Hexagonal Co5Cu from first principles

The starting structure is that of Co (P6_3/mmc), with 1/6 of the Co replaced by Cu in one ordered arrangement.

We optimised the atoms and lattice with plane-wave PBE in VASP, keeping the symmetry. For comparison we relaxed it with the machine-learned potential SevenNet-0.

Computing times, on virtual CPUs of a shared server
Method | k-points | One run
PBE (VASP) | 18×18×3 | 4.8 min on 1 CPU
SevenNet-0 | n/a | under 1 s on 1 CPU
One run is the wall time to compute the 6-atom cell from scratch, at fixed geometry with those k-points, plus any analysis of its bands, orbitals and charges, which differs between methods.

The density of states is a broadened average over interpolated bands, and can be 20% or more from the value at the Fermi level itself. The spins were started parallel, and another order may lie lower. The k-mesh alone can make changes of about 3% in the density of states, so its trend here is hardly resolved.

Property | PBE | SevenNet-0
Formation energy (eV/atom) | 0.044 | 0.021
Spin moment per atom (μB) | 1.33 | n/a
Volume per atom (Å³) | 11.02 | 11.00
Bulk modulus (GPa) | n/a | 203
Density of states at E_F (states/eV per atom) | 0.88 | n/a

It has no band gap in PBE, and the states at the Fermi level are mainly Co d.

At 0 K, SevenNet-0 finds no imaginary vibration at the zone centre. In PBE it is unstable against its elements.

The crystal is hexagonal (P-6m2). Its primitive cell in JSON:
{"lattice_angstrom": [[-1.2484, 2.1623, 0.0], [-1.2484, -2.1623, 0.0], [0.0, 0.0, 12.2454]], "species": ["Co", "Co", "Co", "Co", "Co", "Cu"], "fractional": [[0.0, 0.0, 0.8351], [0.3333, 0.6667, 0.0], [0.0, 0.0, 0.1649], [0.3333, 0.6667, 0.3257], [0.3333, 0.6667, 0.6743], [0.0, 0.0, 0.5]]}